Crystal record: TaNb2 (I4/mmm)

TaNb2 was built from TaMo2 (Immm; itself made from Mo by substitution) by replacing Mo by Nb.

We optimised the atoms and lattice with plane-wave PBEsol, keeping the symmetry. For comparison we relaxed it with the machine-learned potential MACE-MPA-0.

Computing times, on virtual CPUs of a shared Intel Xeon (Granite Rapids) server
Method | k-points | One run
PBEsol | 12×12×12 | 34 s on 1 CPU
r2SCAN | 12×12×12 | 40 s on 1 CPU
MACE-MPA-0 | n/a | under 1 s on 1 CPU
One run is the wall time to compute the 3-atom cell from scratch, at fixed geometry with those k-points, plus any analysis of its bands, orbitals and charges, which differs between methods.

The plasma energy is the unscreened one, from the bands' slopes on the Fermi surface, which was sampled on a fine grid of its own, and not on the k-mesh. It is not the plasmon's energy, which is shifted by transitions between bands. Among metals that have been measured, Drude fits to optical data mostly come within 10% of such values for simple and noble metals. They are up to about 40% lower for transition metals and their compounds, and lower still for strongly correlated ones. The mean over directions is a root mean square. Spin-orbit coupling can matter with Ta: in tests on metals with 5d elements, it lowered the plasma energy by 5% typically and 17% at most. The resistivity is only the part that phonons cause in a perfect, ordered crystal, by the Boltzmann equation with harmonic phonons and no thermal expansion. In tests, half of 39 compounds measured 1.2 to 2 times PBEsol's, in part from their defects. A third measured more, carbides often several times as much, and a few somewhat less. Spin-orbit coupling is left out, and can matter with Ta: in tests with Ta, W, Re, Ir and Pt, leaving it out put the resistivity 4 to 36% low. With a mean free path under about 3 nm a real metal's resistivity begins to saturate. That is left out, and may be why PBEsol puts titanium's and vanadium's about 25% high. The mean over directions is the inverse of the mean conductivity, and is near a polycrystal's value.

data_TaNb2
_symmetry_space_group_name_H-M 'I4/mmm'
_symmetry_Int_Tables_number 139
_cell_length_a 3.273
_cell_length_b 3.273
_cell_length_c 9.832
_cell_angle_alpha 90
_cell_angle_beta 90
_cell_angle_gamma 90
loop_
_atom_site_label
_atom_site_fract_x
_atom_site_fract_y
_atom_site_fract_z
Nb1 0 0 0.332
Ta1 0 0 0

At 0 K, PBEsol finds no imaginary vibration in a supercell of 81 atoms, though MACE-MPA-0 finds almost no stiffness against one strain.

Property | PBEsol | MACE-MPA-0
Formation energy (eV/atom) | −0.007 | 0.000
Volume per atom (Å³) | 17.56 | 18.30
Resistivity from phonons at 300 K (mean over directions), in μΩ cm | 17.77 | n/a
Drude plasma energy (mean over directions), in eV | 8.33 | n/a

It has no band gap in PBEsol, and the states at the Fermi level are mainly Nb d and Ta d.